Relaxed structures: Ti3Nb2C2N3

In Ti3Nb2C2N3, a fraction x of the Ti atoms was replaced by Hf. Every composition used one cell of 10 atoms with 3 of these sites, and the atoms and the lattice relaxed.

HfTi2Nb2C2N3 (Imm2), relaxed in PBEsol (VASP):
{"group": "Imm2", "cell": {"a": 3.089, "b": 4.389, "c": 15.467}, "sites": [["C", "2b", 0, 0.5, 0.6028], ["C", "2b", 0, 0.5, 0.9949], ["Hf", "2a", 0, 0, 0.6006], ["N", "2b", 0, 0.5, 0.2023], ["N", "2b", 0, 0.5, 0.3987], ["N", "2b", 0, 0.5, 0.8003], ["Nb", "2a", 0, 0, 0.8011], ["Nb", "2a", 0, 0, 0.9993], ["Ti", "2a", 0, 0, 0.2012], ["Ti", "2a", 0, 0, 0.3987]]}

Hf2TiNb2C2N3 (Imm2), relaxed in PBEsol (VASP):
{"group": "Imm2", "cell": {"a": 3.138, "b": 4.408, "c": 15.743}, "sites": [["C", "2b", 0, 0.5, 0.0036], ["C", "2b", 0, 0.5, 0.5986], ["Hf", "2a", 0, 0, 0.1982], ["Hf", "2a", 0, 0, 0.4018], ["N", "2b", 0, 0.5, 0.1977], ["N", "2b", 0, 0.5, 0.3989], ["N", "2b", 0, 0.5, 0.8003], ["Nb", "2a", 0, 0, 0.0032], ["Nb", "2a", 0, 0, 0.7989], ["Ti", "2a", 0, 0, 0.5988]]}

Hf3Nb2C2N3 (Imm2), relaxed in PBEsol (VASP):
{"group": "Imm2", "cell": {"a": 3.175, "b": 4.474, "c": 15.888}, "sites": [["C", "2b", 0, 0.5, 0.599], ["C", "2b", 0, 0.5, 0.9991], ["Hf", "2a", 0, 0, 0.2002], ["Hf", "2a", 0, 0, 0.3998], ["Hf", "2a", 0, 0, 0.5996], ["N", "2b", 0, 0.5, 0.2009], ["N", "2b", 0, 0.5, 0.3987], ["N", "2b", 0, 0.5, 0.8003], ["Nb", "2a", 0, 0, 0.0012], ["Nb", "2a", 0, 0, 0.801]]}
